Relaxed structures: InGaAl2N4

In InGaAl2N4, one Al atom in 8 (site 1 of 2) was replaced by Zn, As or Hg. All runs used one cell of 32 atoms, in which the atoms and the lattice relaxed.

Zn substituting for Al (site 1 of 2) in InGaAl2N4 (I-4), 1 in 8, spin-polarized, relaxed in r2SCAN (VASP):
{"group": "I-4", "cell": {"a": 6.448, "c": 18.332}, "sites": [["Al", "2a", 0, 0, 0], ["Al", "2b", 0, 0, 0.5], ["Al", "2c", 0, 0.5, 0.25], ["Al", "8g", 0.2475, 0.2513, 0.3763], ["Ga", "8g", 0.2471, 0.7481, 0.3762], ["In", "4e", 0, 0, 0.2501], ["In", "4f", 0, 0.5, 0.5023], ["N", "8g", 0.0055, 0.2634, 0.8213], ["N", "8g", 0.0066, 0.7762, 0.5662], ["N", "8g", 0.0073, 0.7706, 0.0644], ["N", "8g", 0.0075, 0.2738, 0.3159], ["Zn", "2d", 0, 0.5, 0.75]]}

Zn substituting for Al (site 1 of 2) in InGaAl2N4 (I-4), 1 in 8, spin-polarized, relaxed in PBEsol (VASP) (doubtful):
{"group": "I-4", "cell": {"a": 6.434, "c": 18.377}, "sites": [["Al", "2a", 0, 0, 0], ["Al", "2b", 0, 0, 0.5], ["Al", "2c", 0, 0.5, 0.25], ["Al", "8g", 0.2475, 0.2511, 0.3761], ["Ga", "8g", 0.2475, 0.748, 0.3761], ["In", "4e", 0, 0, 0.2501], ["In", "4f", 0, 0.5, 0.5022], ["N", "8g", 0.0047, 0.2638, 0.8208], ["N", "8g", 0.0055, 0.7754, 0.5664], ["N", "8g", 0.0062, 0.2732, 0.3159], ["N", "8g", 0.0065, 0.77, 0.0645], ["Zn", "2d", 0, 0.5, 0.75]]}

As substituting for Al (site 1 of 2) in InGaAl2N4 (I-4), 1 in 8, relaxed in r2SCAN (VASP):
32
Lattice="4.5703 -4.5799 0.1174 -4.5749 -4.5845 0.0099 4.4649 0.1297 -9.1287" pbc="T T T"
Ga 6.713 -6.683 -8.987
Al 8.968 -4.42 -8.983
N 3.251 -5.487 -8.361
N 5.466 -3.248 -8.003
N 3.468 -1.107 -8.004
N 0.82 -3.17 -7.921
In 2.217 -4.512 -6.819
Al 4.482 -2.198 -6.794
In 6.739 -4.461 -6.745
As 4.366 -6.671 -6.531
N 1.046 -5.853 -5.584
N 3.481 -3.266 -5.586
N 3.488 -7.979 -5.38
N 5.718 -5.832 -5.404
Al 2.316 -2.294 -4.456
Al 2.231 -6.834 -4.445
Ga 0.002 -4.636 -4.443
Ga 4.527 -4.51 -4.448
N 1.245 -8.057 -3.37
N -1.293 -5.659 -3.361
N 3.241 -5.594 -3.434
N 1.262 -3.495 -3.414
In -0.064 -2.211 -2.321
Al 2.261 -4.557 -2.198
Al -2.333 -4.537 -2.239
In -0.031 -6.86 -2.116
N -1.272 -3.456 -1.102
N 1.109 -0.937 -1.095
N 1.216 -5.554 -0.99
N 3.31 -3.58 -0.978
Al -0.055 -4.494 -0.036
Ga 2.19 -2.247 -0.03

As substituting for Al (site 1 of 2) in InGaAl2N4 (I-4), 1 in 8, relaxed in PBEsol (VASP):
32
Lattice="4.5636 -4.5747 0.1085 -4.5737 -4.5848 0.0097 4.4699 0.1232 -9.1332" pbc="T T T"
Ga 6.713 -6.686 -8.999
Al 8.969 -4.423 -8.997
N 3.27 -5.511 -8.333
N 5.477 -3.251 -8.012
N 3.467 -1.115 -8.015
N 0.83 -3.172 -7.938
In 2.202 -4.499 -6.821
In 6.744 -4.463 -6.755
Al 4.484 -2.201 -6.802
As 4.345 -6.652 -6.567
N 1.042 -5.844 -5.591
N 3.479 -3.271 -5.594
N 3.477 -7.985 -5.395
N 5.714 -5.812 -5.424
Al 2.23 -6.834 -4.457
Ga -0.003 -4.635 -4.45
Ga 4.528 -4.51 -4.461
Al 2.312 -2.291 -4.464
N 1.236 -8.057 -3.38
N -1.287 -5.661 -3.365
N 3.246 -5.591 -3.444
N 1.251 -3.495 -3.423
In -0.064 -2.216 -2.317
Al 2.258 -4.555 -2.206
Al -2.33 -4.542 -2.242
In -0.03 -6.861 -2.126
N -1.273 -3.459 -1.095
N 1.118 -0.949 -1.089
N 1.214 -5.56 -0.994
N 3.306 -3.57 -0.984
Al -0.051 -4.496 -0.035
Ga 2.192 -2.25 -0.028

Hg substituting for Al (site 1 of 2) in InGaAl2N4 (I-4), 1 in 8, spin-polarized, relaxed in r2SCAN (VASP):
{"group": "I-4", "cell": {"a": 6.486, "c": 18.527}, "sites": [["Al", "2a", 0, 0, 0], ["Al", "2b", 0, 0, 0.5], ["Al", "2c", 0, 0.5, 0.25], ["Al", "8g", 0.2434, 0.2547, 0.3784], ["Ga", "8g", 0.2417, 0.7438, 0.3785], ["Hg", "2d", 0, 0.5, 0.75], ["In", "4e", 0, 0, 0.2505], ["In", "4f", 0, 0.5, 0.5059], ["N", "8g", 0.0046, 0.242, 0.8288], ["N", "8g", 0.0064, 0.779, 0.5667], ["N", "8g", 0.0077, 0.7654, 0.0616], ["N", "8g", 0.0081, 0.2746, 0.3159]]}

Hg substituting for Al (site 1 of 2) in InGaAl2N4 (I-4), 1 in 8, spin-polarized, relaxed in PBEsol (VASP) (doubtful):
{"group": "I-4", "cell": {"a": 6.473, "c": 18.553}, "sites": [["Al", "2a", 0, 0, 0], ["Al", "2b", 0, 0, 0.5], ["Al", "2c", 0, 0.5, 0.25], ["Al", "8g", 0.2435, 0.2545, 0.3782], ["Ga", "8g", 0.242, 0.7435, 0.3784], ["Hg", "2d", 0, 0.5, 0.75], ["In", "4e", 0, 0, 0.2509], ["In", "4f", 0, 0.5, 0.5058], ["N", "8g", 0.0037, 0.2421, 0.828], ["N", "8g", 0.0052, 0.7783, 0.567], ["N", "8g", 0.0069, 0.2742, 0.3159], ["N", "8g", 0.0071, 0.7648, 0.0617]]}
